Tetragonal NaBiPBr from first principles

The starting structure is that of NaBiSe2 (P4/mmm), with Se replaced by equal parts of P and Br in one ordered arrangement.

Method
PBE: plane-wave DFT (GPAW), gave the structure
PET-OMat-S: machine-learned potential, relaxed for itself

Computing times, on virtual CPUs of a shared server
Method | k-points | One run
PBE (GPAW) | 10×10×6 | 2.4 min on 2 CPUs
r2SCAN+rVV10 (VASP) | 10×10×6 | not given
PET-OMat-S | n/a | under 1 s on 1 CPU
One run is the wall time to compute the 4-atom cell from scratch, at fixed geometry with those k-points, plus any analysis of its bands, orbitals and charges, which differs between methods.

A machine-learned potential finds that this structure, once disturbed, distorts and gains at least 30 meV per atom. The density of states is a broadened average over interpolated bands, and can be 20% or more from the value at the Fermi level itself. The formation energy's elemental references include the Br2 molecule and orthorhombic P. The Fermi velocity is from interpolated bands, which at times puts it 10 to 20% too low.

Structure
The crystal is tetragonal (P4/mmm). Its primitive cell in extended XYZ format, in Å:
4
Lattice="4.067 0 0 0 4.067 0 0 0 6.3882" pbc="T T T"
Na 0 0 0
P 0 0 3.194
Br 2.034 2.034 0
Bi 2.034 2.034 3.194

Properties
Property | PBE | PET-OMat-S
Formation energy (eV/atom) | −0.541 | −0.554
Volume per atom (Å³) | 26.42 | 26.17
Bulk modulus (GPa) | n/a | 44
Density of states at E_F (states/eV per atom) | 0.32 | n/a
Mean Fermi velocity (10⁵ m/s) | 7.0 | n/a

It has no band gap in PBE, and the states at the Fermi level are mainly P p and Bi p.

Stability
At 0 K, PET-OMat-S finds it unstable, with imaginary vibration at the zone centre (down to 177i cm⁻¹).